Relaxed structures: Nb3Si5C8

The amount of Ta in Nb3Si5C8 was varied, by putting it in place of one Nb atom (site 3 of 3) in cells of 64 and 32 atoms. In each cell the atoms and the lattice relaxed.

Nb3Si5C8 (P3m1), relaxed in r2SCAN+SOC:
{"group": "P3m1", "cell": {"a": 3.184, "c": 21.592}, "sites": [["C", "1a", 0, 0, 0.0051], ["C", "1a", 0, 0, 0.2364], ["C", "1a", 0, 0, 0.4902], ["C", "1a", 0, 0, 0.747], ["C", "1b", "1/3", "2/3", 0.1207], ["C", "1b", "1/3", "2/3", 0.6333], ["C", "1c", "2/3", "1/3", 0.3769], ["C", "1c", "2/3", "1/3", 0.8905], ["Nb", "1a", 0, 0, 0.3371], ["Nb", "1a", 0, 0, 0.5927], ["Nb", "1a", 0, 0, 0.8491], ["Si", "1a", 0, 0, 0.0939], ["Si", "1b", "1/3", "2/3", 0.2101], ["Si", "1b", "1/3", "2/3", 0.7238], ["Si", "1c", "2/3", "1/3", 0.4677], ["Si", "1c", "2/3", "1/3", 0.9775]]}

Nb3Si5C8 (P3m1), relaxed in HSE12:
{"group": "P3m1", "cell": {"a": 3.176, "c": 21.455}, "sites": [["C", "1a", 0, 0, 0.005], ["C", "1a", 0, 0, 0.2368], ["C", "1a", 0, 0, 0.4901], ["C", "1a", 0, 0, 0.7469], ["C", "1b", "1/3", "2/3", 0.1208], ["C", "1b", "1/3", "2/3", 0.6326], ["C", "1c", "2/3", "1/3", 0.3761], ["C", "1c", "2/3", "1/3", 0.89], ["Nb", "1a", 0, 0, 0.3375], ["Nb", "1a", 0, 0, 0.5929], ["Nb", "1a", 0, 0, 0.8493], ["Si", "1a", 0, 0, 0.0943], ["Si", "1b", "1/3", "2/3", 0.2105], ["Si", "1b", "1/3", "2/3", 0.7239], ["Si", "1c", "2/3", "1/3", 0.4678], ["Si", "1c", "2/3", "1/3", 0.9776]]}

Ta substituting for Nb (site 3 of 3) in Nb3Si5C8 (P3m1), 8.33% Ta, relaxed in r2SCAN:
{"group": "P3m1", "cell": {"a": 6.369, "c": 21.589}, "sites": [["C", "1a", 0, 0, 0.005], ["C", "1a", 0, 0, 0.2364], ["C", "1a", 0, 0, 0.4909], ["C", "1a", 0, 0, 0.7471], ["C", "1b", "1/3", "2/3", 0.3768], ["C", "1b", "1/3", "2/3", 0.8907], ["C", "1c", "2/3", "1/3", 0.1207], ["C", "1c", "2/3", "1/3", 0.6332], ["C", "3d", 0, 0.5, 0.2365], ["C", "3d", 0.0001, 0.5001, 0.4902], ["C", "3d", 0.1661, 0.3322, 0.6332], ["C", "3d", 0.1667, 0.3333, 0.1207], ["C", "3d", 0.3329, 0.1664, 0.3771], ["C", "3d", 0.334, 0.167, 0.8904], ["C", "3d", 0.5, 0, 0.7468], ["C", "3d", 0.5, 0.0001, 0.0051], ["Nb", "1a", 0, 0, 0.3371], ["Nb", "1a", 0, 0, 0.8492], ["Nb", "3d", 0.0006, 0.5003, 0.849], ["Nb", "3d", 0.5002, 0.0003, 0.5926], ["Nb", "3d", 0.5002, 0.0004, 0.3372], ["Si", "1a", 0, 0, 0.0939], ["Si", "1b", "1/3", "2/3", 0.4677], ["Si", "1b", "1/3", "2/3", 0.9776], ["Si", "1c", "2/3", "1/3", 0.2101], ["Si", "1c", "2/3", "1/3", 0.7238], ["Si", "3d", 0.1666, 0.3332, 0.7237], ["Si", "3d", 0.1667, 0.3333, 0.2101], ["Si", "3d", 0.3335, 0.1667, 0.4678], ["Si", "3d", 0.3335, 0.1668, 0.9774], ["Si", "3d", 0.5, 0.0001, 0.0939], ["Ta", "1a", 0, 0, 0.5924]]}

Ta substituting for Nb (site 3 of 3) in Nb3Si5C8 (P3m1), 8.33% Ta, relaxed in PBEsol:
{"group": "P3m1", "cell": {"a": 6.34, "c": 21.569}, "sites": [["C", "1a", 0, 0, 0.0051], ["C", "1a", 0, 0, 0.2365], ["C", "1a", 0, 0, 0.4911], ["C", "1a", 0, 0, 0.7474], ["C", "1b", "1/3", "2/3", 0.3768], ["C", "1b", "1/3", "2/3", 0.8906], ["C", "1c", "2/3", "1/3", 0.1209], ["C", "1c", "2/3", "1/3", 0.6334], ["C", "3d", 0, 0.5, 0.2366], ["C", "3d", 0.0001, 0.5, 0.7473], ["C", "3d", 0.0001, 0.5001, 0.4905], ["C", "3d", 0.1665, 0.333, 0.6331], ["C", "3d", 0.1667, 0.3333, 0.1208], ["C", "3d", 0.3329, 0.1665, 0.3771], ["C", "3d", 0.3336, 0.1668, 0.8904], ["C", "3d", 0.5, 0.0001, 0.0052], ["Nb", "1a", 0, 0, 0.3366], ["Nb", "1a", 0, 0, 0.8486], ["Nb", "3d", 0.0005, 0.5002, 0.8486], ["Nb", "3d", 0.5002, 0.0003, 0.3367], ["Nb", "3d", 0.5003, 0.0007, 0.592], ["Si", "1a", 0, 0, 0.0941], ["Si", "1b", "1/3", "2/3", 0.4676], ["Si", "1b", "1/3", "2/3", 0.9778], ["Si", "1c", "2/3", "1/3", 0.2103], ["Si", "1c", "2/3", "1/3", 0.7238], ["Si", "3d", 0.1667, 0.3333, 0.2103], ["Si", "3d", 0.1667, 0.3333, 0.7237], ["Si", "3d", 0.3334, 0.1667, 0.9777], ["Si", "3d", 0.3335, 0.1667, 0.4677], ["Si", "3d", 0.5, 0, 0.0941], ["Ta", "1a", 0, 0, 0.5919]]}

Ta substituting for Nb (site 3 of 3) in Nb3Si5C8 (P3m1), 8.33% Ta, relaxed in r2SCAN+SOC:
{"group": "P3m1", "cell": {"a": 6.368, "c": 21.59}, "sites": [["C", "1a", 0, 0, 0.005], ["C", "1a", 0, 0, 0.2364], ["C", "1a", 0, 0, 0.4909], ["C", "1a", 0, 0, 0.7471], ["C", "1b", "1/3", "2/3", 0.3768], ["C", "1b", "1/3", "2/3", 0.8907], ["C", "1c", "2/3", "1/3", 0.1208], ["C", "1c", "2/3", "1/3", 0.6332], ["C", "3d", 0, 0.5, 0.7468], ["C", "3d", 0.0001, 0.5, 0.2365], ["C", "3d", 0.0001, 0.5, 0.4902], ["C", "3d", 0.166, 0.3319, 0.6331], ["C", "3d", 0.1667, 0.3333, 0.1207], ["C", "3d", 0.3328, 0.1664, 0.3771], ["C", "3d", 0.334, 0.167, 0.8904], ["C", "3d", 0.5, 0.0001, 0.0051], ["Nb", "1a", 0, 0, 0.3371], ["Nb", "1a", 0, 0, 0.8492], ["Nb", "3d", 0.0007, 0.5003, 0.849], ["Nb", "3d", 0.5002, 0.0003, 0.5927], ["Nb", "3d", 0.5002, 0.0004, 0.3372], ["Si", "1a", 0, 0, 0.0939], ["Si", "1b", "1/3", "2/3", 0.4678], ["Si", "1b", "1/3", "2/3", 0.9776], ["Si", "1c", "2/3", "1/3", 0.2102], ["Si", "1c", "2/3", "1/3", 0.7238], ["Si", "3d", 0.1666, 0.3332, 0.7237], ["Si", "3d", 0.1667, 0.3333, 0.2101], ["Si", "3d", 0.3335, 0.1668, 0.4678], ["Si", "3d", 0.3335, 0.1668, 0.9774], ["Si", "3d", 0.5, 0.0001, 0.0939], ["Ta", "1a", 0, 0, 0.5923]]}

Ta substituting for Nb (site 3 of 3) in Nb3Si5C8 (P3m1), 8.33% Ta, relaxed in HSE06:
{"group": "P3m1", "cell": {"a": 6.357, "c": 21.496}, "sites": [["C", "1a", 0, 0, 0.005], ["C", "1a", 0, 0, 0.2369], ["C", "1a", 0, 0, 0.4904], ["C", "1a", 0, 0, 0.7472], ["C", "1b", "1/3", "2/3", 0.3759], ["C", "1b", "1/3", "2/3", 0.8903], ["C", "1c", "2/3", "1/3", 0.121], ["C", "1c", "2/3", "1/3", 0.6325], ["C", "3d", 0, 0.5, 0.2369], ["C", "3d", 0.0001, 0.5001, 0.4899], ["C", "3d", 0.1665, 0.3329, 0.6326], ["C", "3d", 0.1667, 0.3333, 0.1209], ["C", "3d", 0.3331, 0.1665, 0.3762], ["C", "3d", 0.334, 0.167, 0.89], ["C", "3d", 0.5, 0.0001, 0.0051], ["C", "3d", 0.5, 0.0001, 0.7469], ["Nb", "1a", 0, 0, 0.3375], ["Nb", "1a", 0, 0, 0.8494], ["Nb", "3d", 0.0006, 0.5003, 0.8491], ["Nb", "3d", 0.5001, 0.0002, 0.5927], ["Nb", "3d", 0.5002, 0.0003, 0.3374], ["Si", "1a", 0, 0, 0.0942], ["Si", "1b", "1/3", "2/3", 0.4678], ["Si", "1b", "1/3", "2/3", 0.9777], ["Si", "1c", "2/3", "1/3", 0.2105], ["Si", "1c", "2/3", "1/3", 0.7239], ["Si", "3d", 0.1666, 0.3332, 0.724], ["Si", "3d", 0.1667, 0.3333, 0.2104], ["Si", "3d", 0.3335, 0.1668, 0.9775], ["Si", "3d", 0.3336, 0.1668, 0.4678], ["Si", "3d", 0.5, 0.0001, 0.0943], ["Ta", "1a", 0, 0, 0.5923]]}

Ta substituting for Nb (site 3 of 3) in Nb3Si5C8 (P3m1), 8.33% Ta, relaxed in HSE12:
{"group": "P3m1", "cell": {"a": 6.352, "c": 21.458}, "sites": [["C", "1a", 0, 0, 0.005], ["C", "1a", 0, 0, 0.237], ["C", "1a", 0, 0, 0.4901], ["C", "1a", 0, 0, 0.747], ["C", "1b", "1/3", "2/3", 0.3756], ["C", "1b", "1/3", "2/3", 0.8902], ["C", "1c", "2/3", "1/3", 0.1211], ["C", "1c", "2/3", "1/3", 0.6324], ["C", "3d", 0.0001, 0.5, 0.237], ["C", "3d", 0.0001, 0.5001, 0.4897], ["C", "3d", 0.1665, 0.333, 0.6325], ["C", "3d", 0.1667, 0.3333, 0.121], ["C", "3d", 0.3327, 0.1664, 0.376], ["C", "3d", 0.3339, 0.1669, 0.89], ["C", "3d", 0.5, 0, 0.0052], ["C", "3d", 0.5, 0.0001, 0.7468], ["Nb", "1a", 0, 0, 0.3376], ["Nb", "1a", 0, 0, 0.8494], ["Nb", "3d", 0.0005, 0.5002, 0.8492], ["Nb", "3d", 0.5001, 0.0002, 0.5928], ["Nb", "3d", 0.5004, 0.0008, 0.3376], ["Si", "1a", 0, 0, 0.0943], ["Si", "1b", "1/3", "2/3", 0.4678], ["Si", "1b", "1/3", "2/3", 0.9777], ["Si", "1c", "2/3", "1/3", 0.2106], ["Si", "1c", "2/3", "1/3", 0.7239], ["Si", "3d", 0.1666, 0.3332, 0.724], ["Si", "3d", 0.1667, 0.3334, 0.2105], ["Si", "3d", 0.3335, 0.1668, 0.9776], ["Si", "3d", 0.3336, 0.1668, 0.4679], ["Si", "3d", 0.5001, 0.0001, 0.0943], ["Ta", "1a", 0, 0, 0.5922]]}

Ta substituting for Nb (site 3 of 3) in Nb3Si5C8 (P3m1), 16.7% Ta, relaxed in r2SCAN:
32
Lattice="3.184 0 0 -1.592 2.7574 0 0 0 43.1746" pbc="T T T"
C 0 0 0.112
Si 0 0 2.031
C 0 1.838 2.608
Si 0 1.838 4.539
C 0 0 5.107
Nb 0 0 7.281
C 1.592 0.919 8.143
Si 1.592 0.919 10.102
C 0 0 10.595
Ta 0 0 12.785
C 0 1.838 13.657
Si 0 1.838 15.622
C 0 0 16.115
Nb 0 0 18.326
C 1.592 0.919 19.221
Si 1.592 0.919 21.098
C 0 0 21.695
Si 0 0 23.613
C 0 1.838 24.191
Si 0 1.838 26.121
C 0 0 26.69
Nb 0 0 28.864
C 1.592 0.919 29.724
Si 1.592 0.919 31.684
C 0 0 32.17
Nb 0 0 34.382
C 0 1.838 35.26
Si 0 1.838 37.213
C 0 0 37.713
Nb 0 0 39.919
C 1.592 0.919 40.813
Si 1.592 0.919 42.691

Ta substituting for Nb (site 3 of 3) in Nb3Si5C8 (P3m1), 16.7% Ta, relaxed in PBEsol:
32
Lattice="3.1698 0 0 -1.5849 2.7451 0 0 0 43.1409" pbc="T T T"
C 0 0 0.114
Si 0 0 2.031
C 0 1.83 2.607
Si 0 1.83 4.537
C 0 0 5.103
Nb 0 0 7.261
C 1.585 0.915 8.136
Si 1.585 0.915 10.09
C 0 0 10.595
Ta 0 0 12.767
C 0 1.83 13.653
Si 0 1.83 15.613
C 0 0 16.116
Nb 0 0 18.304
C 1.585 0.915 19.206
Si 1.585 0.915 21.088
C 0 0 21.681
Si 0 0 23.599
C 0 1.83 24.175
Si 0 1.83 26.104
C 0 0 26.672
Nb 0 0 28.83
C 1.585 0.915 29.701
Si 1.585 0.915 31.658
C 0 0 32.15
Nb 0 0 34.34
C 0 1.83 35.231
Si 0 1.83 37.182
C 0 0 37.693
Nb 0 0 39.876
C 1.585 0.915 40.779
Si 1.585 0.915 42.661

Ta substituting for Nb (site 3 of 3) in Nb3Si5C8 (P3m1), 16.7% Ta, relaxed in r2SCAN+SOC:
32
Lattice="3.1836 0 0 -1.5918 2.757 0 0 0 43.1791" pbc="T T T"
C 0 0 0.113
Si 0 0 2.031
C 0 1.838 2.609
Si 0 1.838 4.539
C 0 0 5.107
Nb 0 0 7.281
C 1.592 0.919 8.144
Si 1.592 0.919 10.102
C 0 0 10.597
Ta 0 0 12.786
C 0 1.838 13.659
Si 0 1.838 15.623
C 0 0 16.118
Nb 0 0 18.328
C 1.592 0.919 19.223
Si 1.592 0.919 21.101
C 0 0 21.697
Si 0 0 23.615
C 0 1.838 24.194
Si 0 1.838 26.123
C 0 0 26.693
Nb 0 0 28.867
C 1.592 0.919 29.727
Si 1.592 0.919 31.687
C 0 0 32.173
Nb 0 0 34.385
C 0 1.838 35.264
Si 0 1.838 37.217
C 0 0 37.718
Nb 0 0 39.923
C 1.592 0.919 40.818
Si 1.592 0.919 42.696

Ta substituting for Nb (site 3 of 3) in Nb3Si5C8 (P3m1), 16.7% Ta, relaxed in HSE06:
32
Lattice="3.1781 0 0 -1.589 2.7523 0 0 0 43.0053" pbc="T T T"
C 0 0 0.105
Si 0 0 2.024
C 0 1.835 2.595
Si 0 1.835 4.522
C 0 0 5.087
Nb 0 0 7.25
C 1.589 0.917 8.089
Si 1.589 0.917 10.056
C 0 0 10.543
Ta 0 0 12.737
C 0 1.835 13.603
Si 0 1.835 15.569
C 0 0 16.067
Nb 0 0 18.265
C 1.589 0.917 19.142
Si 1.589 0.917 21.023
C 0 0 21.614
Si 0 0 23.531
C 0 1.835 24.103
Si 0 1.835 26.03
C 0 0 26.596
Nb 0 0 28.758
C 1.589 0.917 29.594
Si 1.589 0.917 31.561
C 0 0 32.042
Nb 0 0 34.248
C 0 1.835 35.108
Si 0 1.835 37.067
C 0 0 37.566
Nb 0 0 39.762
C 1.589 0.917 40.64
Si 1.589 0.917 42.521

Ta substituting for Nb (site 3 of 3) in Nb3Si5C8 (P3m1), 16.7% Ta, relaxed in HSE12:
32
Lattice="3.176 0 0 -1.588 2.7505 0 0 0 42.9196" pbc="T T T"
C 0 0 0.104
Si 0 0 2.02
C 0 1.834 2.59
Si 0 1.834 4.513
C 0 0 5.078
Nb 0 0 7.238
C 1.588 0.917 8.068
Si 1.588 0.917 10.036
C 0 0 10.519
Ta 0 0 12.715
C 0 1.834 13.574
Si 0 1.834 15.539
C 0 0 16.032
Nb 0 0 18.23
C 1.588 0.917 19.104
Si 1.588 0.917 20.982
C 0 0 21.572
Si 0 0 23.486
C 0 1.834 24.057
Si 0 1.834 25.98
C 0 0 26.545
Nb 0 0 28.704
C 1.588 0.917 29.532
Si 1.588 0.917 31.5
C 0 0 31.978
Nb 0 0 34.184
C 0 1.834 35.034
Si 0 1.834 36.993
C 0 0 37.487
Nb 0 0 39.683
C 1.588 0.917 40.556
Si 1.588 0.917 42.436
